PrMn8Co4 (I4/mmm)

The starting structure is that of TbMn12 (I4/mmm), with Tb replaced by Pr, and the Mn on one of its sites replaced by Co.

VASP relaxed the atoms and the lattice in PBE, with PBE PAW potentials (Mn_pv, Co, Pr_3), a 520 eV cutoff, Gaussian smearing of 0.1 eV and 6×6×6 k-points along the computed cell's own vectors. The spins are collinear and spin–orbit coupling is left out, so no moment has an orbital part. An atom's moment is the part within a sphere round it, so the atoms' moments needn't add up to the cell's. In a test, such moments on V to Ni lay typically 0.2 to 0.4 μB from measured ordered moments.

Computing times, on virtual CPUs of a shared Intel Xeon server
Method | k-points | Work | Runs | Total CPU time
PBE (VASP) | 6×6×6 | 1 cell of 13 atoms, relaxed | 9 | 79 h
A total includes any relaxation, mostly from another method's geometry, and further runs for band edges, spin states, other properties or references, whose cells and meshes can differ.

The 4f electrons of Pr are frozen in the core, as in Pr³⁺, so no computed moment includes theirs. By Hund's rules the free ion has 3.2 μB, from spin and orbit together, and a crystal's field can lower that. The PBE formation energy is against the pure elements, each relaxed by the same method, and has no fitted corrections. In a test on known compounds, such values lay typically 0.05 eV per atom from measured enthalpies, and over 0.18 in one case of ten.

The crystal is tetragonal (I4/mmm). Its 13-atom cell in JSON:
{"lattice_angstrom": [[-4.2019, 4.2019, 2.3515], [4.2019, -4.2019, 2.3515], [4.2019, 4.2019, -2.3515]], "species": ["Mn", "Mn", "Mn", "Mn", "Mn", "Mn", "Mn", "Mn", "Co", "Co", "Co", "Co", "Pr"], "fractional": [[0.5, 0.5, 0.5], [0.0, 0.0, 0.5], [0.5, 0.0, 0.0], [0.0, 0.5, 0.0], [0.0, 0.3629, 0.3629], [0.0, 0.6371, 0.6371], [0.6371, 0.0, 0.6371], [0.3629, 0.0, 0.3629], [0.5, 0.263, 0.763], [0.5, 0.737, 0.237], [0.737, 0.5, 0.237], [0.263, 0.5, 0.763], [0.0, 0.0, 0.0]]}

Spin moments in μB, without the 4f electrons of Pr, in the same order of atoms:
PBE: 1.90 1.90 1.90 1.90 −1.93 −1.93 −1.93 −1.93 0.55 0.55 0.55 0.55 −0.08

Property | Method and value
Net spin moment of the 13-atom cell, without the 4f electrons of Pr | PBE gives 1.78 μB
Formation energy | PBE gives 0.033 eV/atom
Volume | PBE gives 12.77 Å³ per atom

In PBE the state given has antiparallel spins that don't cancel, and no gap or one of under 0.1 eV. Its spins started with sizes of 4 μB on Mn and 2.5 μB on Co. The crystal was relaxed from a start with parallel spins. No other order was tried, so the true one is left open. The relaxation kept the symmetry of the atoms and their starting spins. Any distortions of under 0.02 Å were then averaged out.

As the formation energy is positive, the crystal is unstable against its elements in this method.